Relaxed structures: TaMoS3Te

In TaMoS3Te, one S atom in 12 (site 3 of 3) was replaced by N, P or Br. All runs used one cell of 24 atoms, in which the atoms and the lattice relaxed.

TaMoS3Te (P3m1), relaxed in r2SCAN+D3(BJ) (VASP):
{"group": "P3m1", "cell": {"a": 3.336, "c": 12.622}, "sites": [["Mo", "1b", "1/3", "2/3", 0.731], ["S", "1b", "1/3", "2/3", 0.1343], ["S", "1b", "1/3", "2/3", 0.3792], ["S", "1c", "2/3", "1/3", 0.6163], ["Ta", "1c", "2/3", "1/3", 0.257], ["Te", "1c", "2/3", "1/3", 0.8822]]}

N substituting for S (site 3 of 3) in TaMoS3Te (P3m1), 1 in 12, relaxed in r2SCAN+D3(BJ) (VASP):
{"group": "P3m1", "cell": {"a": 6.636, "c": 12.63}, "sites": [["Mo", "1a", 0, 0, 0.7291], ["Mo", "3d", 0.5, 0, 0.7302], ["N", "1a", 0, 0, 0.1763], ["S", "1a", 0, 0, 0.3909], ["S", "1c", "2/3", "1/3", 0.6148], ["S", "3d", 0.002, 0.501, 0.1308], ["S", "3d", 0.0037, 0.5019, 0.3742], ["S", "3d", 0.1671, 0.3342, 0.6149], ["Ta", "1c", "2/3", "1/3", 0.2559], ["Ta", "3d", 0.156, 0.312, 0.2517], ["Te", "1c", "2/3", "1/3", 0.8818], ["Te", "3d", 0.166, 0.332, 0.8818]]}

N substituting for S (site 3 of 3) in TaMoS3Te (P3m1), 1 in 12, relaxed in PBE+D3(BJ) (VASP):
{"group": "P3m1", "cell": {"a": 6.588, "c": 12.347}, "sites": [["Mo", "1a", 0, 0, 0.7289], ["Mo", "3d", 0, 0.5, 0.7302], ["N", "1a", 0, 0, 0.1739], ["S", "1a", 0, 0, 0.3929], ["S", "1c", "2/3", "1/3", 0.6115], ["S", "3d", 0.0006, 0.5003, 0.1259], ["S", "3d", 0.0031, 0.5016, 0.3781], ["S", "3d", 0.1671, 0.3342, 0.6116], ["Ta", "1c", "2/3", "1/3", 0.2549], ["Ta", "3d", 0.1579, 0.3159, 0.2509], ["Te", "1c", "2/3", "1/3", 0.887], ["Te", "3d", 0.1658, 0.3316, 0.8871]]}

P substituting for S (site 3 of 3) in TaMoS3Te (P3m1), 1 in 12, relaxed in r2SCAN+D3(BJ) (VASP):
{"group": "P3m1", "cell": {"a": 6.69, "c": 12.547}, "sites": [["Mo", "1a", 0, 0, 0.7317], ["Mo", "3d", 0.5, 0.0001, 0.7315], ["P", "1a", 0, 0, 0.1275], ["S", "1a", 0, 0, 0.3834], ["S", "1c", "2/3", "1/3", 0.6168], ["S", "3d", 0.0011, 0.5005, 0.1344], ["S", "3d", 0.0011, 0.5005, 0.3782], ["S", "3d", 0.1667, 0.3334, 0.6168], ["Ta", "1c", "2/3", "1/3", 0.2576], ["Ta", "3d", 0.1607, 0.3214, 0.2552], ["Te", "1c", "2/3", "1/3", 0.8837], ["Te", "3d", 0.1666, 0.3333, 0.8838]]}

P substituting for S (site 3 of 3) in TaMoS3Te (P3m1), 1 in 12, relaxed in PBE+D3(BJ) (VASP):
{"group": "P3m1", "cell": {"a": 6.632, "c": 12.241}, "sites": [["Mo", "1a", 0, 0, 0.7321], ["Mo", "3d", 0, 0.5, 0.7321], ["P", "1a", 0, 0, 0.1227], ["S", "1a", 0, 0, 0.3847], ["S", "1c", "2/3", "1/3", 0.6138], ["S", "3d", 0.0003, 0.5001, 0.382], ["S", "3d", 0.0006, 0.5003, 0.1281], ["S", "3d", 0.1667, 0.3334, 0.6137], ["Ta", "1c", "2/3", "1/3", 0.2559], ["Ta", "3d", 0.1635, 0.3269, 0.2541], ["Te", "1c", "2/3", "1/3", 0.8898], ["Te", "3d", 0.1663, 0.3326, 0.8903]]}

Br substituting for S (site 3 of 3) in TaMoS3Te (P3m1), 1 in 12, relaxed in r2SCAN+D3(BJ) (VASP):
{"group": "P3m1", "cell": {"a": 6.677, "c": 12.855}, "sites": [["Br", "1a", 0, 0, 0.1247], ["Mo", "1a", 0, 0, 0.7293], ["Mo", "3d", 0.5002, 0.0003, 0.7292], ["S", "1a", 0, 0, 0.371], ["S", "1c", "2/3", "1/3", 0.6157], ["S", "3d", 0.1665, 0.333, 0.6157], ["S", "3d", 0.5011, 0.0022, 0.3836], ["S", "3d", 0.5013, 0.0025, 0.1391], ["Ta", "1c", "2/3", "1/3", 0.2619], ["Ta", "3d", 0.1768, 0.3536, 0.2621], ["Te", "1c", "2/3", "1/3", 0.8776], ["Te", "3d", 0.1671, 0.3342, 0.8769]]}

Br substituting for S (site 3 of 3) in TaMoS3Te (P3m1), 1 in 12, relaxed in PBE+D3(BJ) (VASP):
{"group": "P3m1", "cell": {"a": 6.629, "c": 12.56}, "sites": [["Br", "1a", 0, 0, 0.121], ["Mo", "1a", 0, 0, 0.7298], ["Mo", "3d", 0.5002, 0.0005, 0.7295], ["S", "1a", 0, 0, 0.3751], ["S", "1c", "2/3", "1/3", 0.6128], ["S", "3d", 0.1665, 0.3329, 0.6129], ["S", "3d", 0.501, 0.002, 0.1337], ["S", "3d", 0.5011, 0.0022, 0.3863], ["Ta", "1c", "2/3", "1/3", 0.2603], ["Ta", "3d", 0.1758, 0.3517, 0.2611], ["Te", "1c", "2/3", "1/3", 0.8834], ["Te", "3d", 0.1673, 0.3346, 0.8824]]}
